Crystal record: VAlS3 (R32)

This crystal was built from VAlO3 (R32; itself made from Al2O3 by substitution) by replacing O by S.

The geometry is from PBEsol (Quantum ESPRESSO, 40 Ry cutoff) under symmetry constraints. Single-point runs followed with LAK (VASP). Values from PBEsol+U (VASP; U = 3.1 eV on V d) follow a separate relaxation.

Computing times, on virtual CPUs of a shared server
Method | k-points | One run
PBEsol (Quantum ESPRESSO) | 7×7×7 | 2.5 min on 6 CPUs
PBEsol+U (VASP) | 7×7×7 | not given
LAK (VASP) | 7×7×7 | not given
One run is the wall time to compute the 10-atom cell from scratch, at fixed geometry with those k-points, plus any analysis of its bands, orbitals and charges, which differs between methods.

The density of states is a broadened average over interpolated bands, and can be 20% or more from the value at the Fermi level itself. The formation energy's elemental references include the S8 molecule. Bulk VAlS3 was computed with parallel spins. At its relaxed geometry under PBEsol, one antiparallel start ends about 95 meV per magnetic atom higher, and no other order was tried.

Property | PBEsol | PBEsol+U | LAK
Band gap (eV) | 0.00 | 0.35 | 0.00
Formation energy (eV/atom) | −0.991 | n/a | n/a
Spin moment per atom (μB) | 0.40 | 0.40 | 0.40
Volume per atom (Å³) | 16.82 | 17.40 | n/a
Density of states at E_F (states/eV per atom) | 0.52 | n/a | 0.28

It has no band gap in PBEsol, and the states at the Fermi level are mainly V d.

{"space_group": "R32 (No. 155, hexagonal axes)", "abc_angstrom": [6.009, 6.009, 16.13], "angles": [90, 90, 120], "sites": [["S", "9d", 0, 0.6842, 0], ["S", "9e", 0, 0.3156, 0.5], ["Al", "6c", 0, 0, 0.0945], ["V", "6c", 0, 0, 0.4087]]}